Orthorhombic TaNbC2 from first principles

TaNbC2 was built from TaNbN2 (Pmma; itself made from NbN by substitution) by replacing N by C.

Structure relaxed by PBEsol in a DFT program. Relaxed separately: the machine-learned potential SevenNet-l3i5.

Computing times, on virtual CPUs of a shared Intel Xeon (Granite Rapids) server
Method | k-points | One run
PBEsol | 6×12×7 | 44 s on 1 CPU
SevenNet-l3i5 | n/a | under 1 s on 1 CPU
One run is the wall time to compute the 8-atom cell from scratch, at fixed geometry with those k-points, plus any analysis of its bands, orbitals and charges, which differs between methods.

The density of states is a broadened average over interpolated bands, and can be 20% or more from the value at the Fermi level itself. The formation energy's elemental references include diamond-cubic C.

The crystal is orthorhombic (Pmma). Its primitive cell in extended XYZ format, in Å:
8
Lattice="5.3139 0 0 0 3.0855 0 0 0 5.3453" pbc="T T T"
C 2.657 0 0
C 0 0 0
C 2.657 1.543 2.673
C 0 1.543 2.673
Nb 3.985 1.543 4.459
Nb 1.328 1.543 0.886
Ta 3.985 0 1.781
Ta 1.328 0 3.564

Property | Method and value
Formation energy (eV/atom) | PBEsol gives −0.562, SevenNet-l3i5 gives −0.490
Volume per atom (Å³) | PBEsol gives 10.96, SevenNet-l3i5 gives 11.35
Bulk modulus (GPa) | PBEsol gives 327, SevenNet-l3i5 gives 309
Density of states at E_F (states/eV per atom) | PBEsol gives 0.39
Shear modulus (GPa) | PBEsol gives 157, SevenNet-l3i5 gives 148
Debye temperature from elasticity (K) | PBEsol gives 558, SevenNet-l3i5 gives 545
Highest phonon at Γ (cm⁻¹) | PBEsol gives 749, SevenNet-l3i5 gives 737

It has no band gap in PBEsol, and the states at the Fermi level are mainly Nb d, C p and Ta d.

A sample of this composition has been made, with a cell that fits Fm-3m (Demirskyi et al., 2022).

At 0 K, PBEsol finds no imaginary vibration at the zone centre.